IrAgNiAl3 (P4mm)

IrAgNiAl3 was modelled from IrPtNiAl3 (P4mm; itself made from NiAl by substitution) by replacing Pt by Ag.

How was it computed?
PBEsol: plane-wave DFT, gave the structure
PET-OMat-S: machine-learned potential, relaxed for itself

Computing times, on virtual CPUs of a shared Intel Xeon (Granite Rapids) server
Method | k-points | One run
PBEsol | 12×12×4 | 66 s on 1 CPU
r2SCAN | 12×12×4 | 1.8 min on 1 CPU
PET-OMat-S | n/a | under 1 s on 1 CPU
One run is the wall time to compute the 6-atom cell from scratch, at fixed geometry with those k-points, plus any analysis of its bands, orbitals and charges, which differs between methods.

The properties listed below are for a state with no moment on Ni. The plasma energy is the unscreened one, from the bands' slopes on the Fermi surface, which was sampled on a fine grid of its own, and not on the k-mesh. It is not the plasmon's energy, which is shifted by transitions between bands. Among metals that have been measured, Drude fits to optical data mostly come within 10% of such values for simple and noble metals. They are up to about 40% lower for transition metals and their compounds, and lower still for strongly correlated ones. The mean over directions is a root mean square. Spin-orbit coupling can matter with Ir: in tests on metals with 5d elements, it lowered the plasma energy by 5% typically and 17% at most. The resistivity is only the part that phonons cause in a perfect, ordered crystal, by the Boltzmann equation with harmonic phonons and no thermal expansion. In tests, half of 39 compounds measured 1.2 to 2 times PBEsol's, in part from their defects. A third measured more, carbides often several times as much, and a few somewhat less. Spin-orbit coupling is left out, and can matter with Ir: in tests with Ta, W, Re, Ir and Pt, leaving it out put the resistivity 4 to 36% low. The mean over directions is the inverse of the mean conductivity, and is near a polycrystal's value.

Where are the atoms?
The crystal is tetragonal, P4mm (No. 99), with a = 2.914 Å, c = 9.677 Å. Its sites are Al 1b (1/2, 1/2, 0.132), 1b (1/2, 1/2, 0.523), 1b (1/2, 1/2, 0.845); Ni 1a (0, 0, 0.993); Ir 1a (0, 0, 0.681); Ag 1a (0, 0, 0.326).

What does the calculation predict?
Method | Formation energy (eV/atom) | Volume per atom (Å³) | Resistivity from phonons at 300 K (mean over directions), in μΩ cm | Drude plasma energy (mean over directions), in eV
PBEsol | −0.557 | 13.70 | 10.1 | 5.37
PET-OMat-S | −0.545 | 14.12 | n/a | n/a

It has no band gap in PBEsol.

What is known of its stability?
At 0 K, PBEsol finds no imaginary vibration in a supercell of 108 atoms.